Computed properties of La2IrGaSb (P4/mmm)

This crystal was modelled from La2CoGaSb (P4/mmm) by replacing Co by Ir.

The geometry is from r2SCAN (our DFT code, 500 eV cutoff) under symmetry constraints. Values from PBEsol (our DFT code) and the machine-learned potential MACE-MPA-0 follow a separate relaxation.

Computing times, on virtual CPUs of a shared Intel Xeon server
Method | k-points | One run
r2SCAN (our DFT code) | 8×8×9 | 86 s on 1 CPU
r2SCAN (VASP) | 8×8×9 | not given
PBEsol (our DFT code) | 8×8×9 | 56 s on 1 CPU
r2SCAN+rVV10 (our DFT code) | 8×8×9 | 44 s on 1 CPU
mBEEF (VASP) | 8×8×9 | not given
HISS (our DFT code) | 7×7×7 | 60 s on 6 CPUs
HSE06 (our DFT code) | 7×7×7 | 45 s on 6 CPUs
MACE-MPA-0 | n/a | under 1 s on 1 CPU
One run is the wall time to compute the 5-atom cell from scratch, at fixed geometry with those k-points, plus any analysis of its bands, orbitals and charges, which differs between methods.

A machine-learned potential finds that this structure, once disturbed, distorts and gains at least 17 meV per atom. The density of states is a broadened average over interpolated bands, and can be 20% or more from the value at the Fermi level itself.

The crystal is tetragonal (P4/mmm). Its primitive cell in POSCAR format:
La2IrGaSb
1.0
5.552 0 0
0 5.552 0
0 0 4.7466
Ir Ga Sb La
1 1 1 2
Direct
0 0 0.5
0 0 0
0.5 0.5 0
0 0.5 0.5
0.5 0 0.5

At 0 K, PBEsol finds no imaginary vibration at the zone centre, though MACE-MPA-0 finds a vibration that is very soft or unstable.

Property | r2SCAN | PBEsol | MACE-MPA-0
Formation energy (eV/atom) | −0.951 | −0.754 | −0.767
Volume per atom (Å³) | 29.26 | 28.35 | 29.80
Bulk modulus (GPa) | n/a | 73 | 65
Density of states at E_F (states/eV per atom) | 0.46 | 0.50 | n/a
Shear modulus (GPa) | n/a | 26 | 27
Debye temperature from elasticity (K) | n/a | 203 | 204
Highest phonon at Γ (cm⁻¹) | n/a | 343 | 303

It has no band gap in r2SCAN. It has none in HISS or HSE06 either.